Relaxed structures: Al2TeSe

In Al2TeSe, one Se atom in 8 was replaced by P, As or Sb. All runs used one cell of 32 atoms, in which the atoms and the lattice relaxed.

P substituting for Se in Al2TeSe (P63mc), 1 in 8, spin-polarized, relaxed in r2SCAN+D3(BJ) (VASP):
{"group": "P3m1", "cell": {"a": 7.849, "c": 16.562}, "sites": [["Al", "1a", 0, 0, 0.675], ["Al", "1a", 0, 0, 0.8296], ["Al", "1b", "1/3", "2/3", 0.1791], ["Al", "1b", "1/3", "2/3", 0.3336], ["Al", "3d", 0.3175, 0.1588, 0.3362], ["Al", "3d", 0.3317, 0.1658, 0.1804], ["Al", "3d", 0.5003, 0.0006, 0.8295], ["Al", "3d", 0.5006, 0.0012, 0.6747], ["P", "1a", 0, 0, 0.393], ["Se", "1b", "1/3", "2/3", 0.8925], ["Se", "3d", 0.3333, 0.1667, 0.893], ["Se", "3d", 0.5005, 0.001, 0.3926], ["Te", "1a", 0, 0, 0.0987], ["Te", "1b", "1/3", "2/3", 0.5957], ["Te", "3d", 0.3325, 0.1662, 0.5945], ["Te", "3d", 0.5006, 0.0011, 0.1]]}

P substituting for Se in Al2TeSe (P63mc), 1 in 8, spin-polarized, relaxed in rev-vdW-DF2 (VASP):
{"group": "P3m1", "cell": {"a": 7.888, "c": 16.519}, "sites": [["Al", "1a", 0, 0, 0.6742], ["Al", "1a", 0, 0, 0.83], ["Al", "1b", "1/3", "2/3", 0.1783], ["Al", "1b", "1/3", "2/3", 0.3339], ["Al", "3d", 0.3154, 0.1577, 0.3367], ["Al", "3d", 0.3314, 0.1657, 0.18], ["Al", "3d", 0.5002, 0.0005, 0.8299], ["Al", "3d", 0.5006, 0.0012, 0.674], ["P", "1a", 0, 0, 0.3973], ["Se", "1b", "1/3", "2/3", 0.8952], ["Se", "3d", 0.3334, 0.1667, 0.8956], ["Se", "3d", 0.5006, 0.0012, 0.395], ["Te", "1a", 0, 0, 0.0961], ["Te", "1b", "1/3", "2/3", 0.5931], ["Te", "3d", 0.3324, 0.1662, 0.592], ["Te", "3d", 0.5007, 0.0014, 0.0976]]}

As substituting for Se in Al2TeSe (P63mc), 1 in 8, spin-polarized, relaxed in r2SCAN+D3(BJ) (VASP):
{"group": "P3m1", "cell": {"a": 7.867, "c": 16.586}, "sites": [["Al", "1a", 0, 0, 0.6752], ["Al", "1a", 0, 0, 0.8297], ["Al", "1b", "1/3", "2/3", 0.1784], ["Al", "1b", "1/3", "2/3", 0.3327], ["Al", "3d", 0.3229, 0.1614, 0.3352], ["Al", "3d", 0.3321, 0.1661, 0.1798], ["Al", "3d", 0.5002, 0.0005, 0.8297], ["Al", "3d", 0.5004, 0.0008, 0.6752], ["As", "1a", 0, 0, 0.3983], ["Se", "1b", "1/3", "2/3", 0.8924], ["Se", "3d", 0.3333, 0.1667, 0.8928], ["Se", "3d", 0.5005, 0.001, 0.3919], ["Te", "1a", 0, 0, 0.0988], ["Te", "1b", "1/3", "2/3", 0.5961], ["Te", "3d", 0.3328, 0.1664, 0.5953], ["Te", "3d", 0.5005, 0.001, 0.0995]]}

As substituting for Se in Al2TeSe (P63mc), 1 in 8, spin-polarized, relaxed in rev-vdW-DF2 (VASP):
{"group": "P3m1", "cell": {"a": 7.909, "c": 16.545}, "sites": [["Al", "1a", 0, 0, 0.6748], ["Al", "1a", 0, 0, 0.8302], ["Al", "1b", "1/3", "2/3", 0.1776], ["Al", "1b", "1/3", "2/3", 0.333], ["Al", "3d", 0.3215, 0.1607, 0.3355], ["Al", "3d", 0.3325, 0.1662, 0.1792], ["Al", "3d", 0.5003, 0.0005, 0.8301], ["Al", "3d", 0.5005, 0.0009, 0.6745], ["As", "1a", 0, 0, 0.4025], ["Se", "1b", "1/3", "2/3", 0.8949], ["Se", "3d", 0.3334, 0.1667, 0.8954], ["Se", "3d", 0.5006, 0.0012, 0.3943], ["Te", "1a", 0, 0, 0.0966], ["Te", "1b", "1/3", "2/3", 0.5938], ["Te", "3d", 0.3326, 0.1663, 0.5929], ["Te", "3d", 0.5005, 0.001, 0.097]]}

Sb substituting for Se in Al2TeSe (P63mc), 1 in 8, spin-polarized, relaxed in r2SCAN+D3(BJ) (VASP):
{"group": "P3m1", "cell": {"a": 7.909, "c": 16.733}, "sites": [["Al", "1a", 0, 0, 0.6772], ["Al", "1a", 0, 0, 0.8301], ["Al", "1b", "1/3", "2/3", 0.1776], ["Al", "1b", "1/3", "2/3", 0.3308], ["Al", "3d", 0.3371, 0.1685, 0.1783], ["Al", "3d", 0.3432, 0.1716, 0.3321], ["Al", "3d", 0.5001, 0.0002, 0.6767], ["Al", "3d", 0.5002, 0.0005, 0.8298], ["Sb", "1a", 0, 0, 0.4003], ["Se", "1b", "1/3", "2/3", 0.8913], ["Se", "3d", 0.3335, 0.1667, 0.8919], ["Se", "3d", 0.5, 0, 0.3921], ["Te", "1a", 0, 0, 0.1024], ["Te", "1b", "1/3", "2/3", 0.5982], ["Te", "3d", 0.0007, 0.5004, 0.0983], ["Te", "3d", 0.3327, 0.1664, 0.5981]]}

Sb substituting for Se in Al2TeSe (P63mc), 1 in 8, spin-polarized, relaxed in rev-vdW-DF2 (VASP):
{"group": "P3m1", "cell": {"a": 7.954, "c": 16.632}, "sites": [["Al", "1a", 0, 0, 0.6766], ["Al", "1a", 0, 0, 0.8311], ["Al", "1b", "1/3", "2/3", 0.1759], ["Al", "1b", "1/3", "2/3", 0.3307], ["Al", "3d", 0.0003, 0.5001, 0.6762], ["Al", "3d", 0.3342, 0.1671, 0.3325], ["Al", "3d", 0.3345, 0.1673, 0.1771], ["Al", "3d", 0.5001, 0.0001, 0.8311], ["Sb", "1a", 0, 0, 0.4097], ["Se", "1b", "1/3", "2/3", 0.8951], ["Se", "3d", 0.3336, 0.1668, 0.8953], ["Se", "3d", 0.5005, 0.001, 0.3924], ["Te", "1a", 0, 0, 0.0971], ["Te", "1b", "1/3", "2/3", 0.5954], ["Te", "3d", 0.3331, 0.1665, 0.596], ["Te", "3d", 0.5001, 0.0003, 0.0955]]}
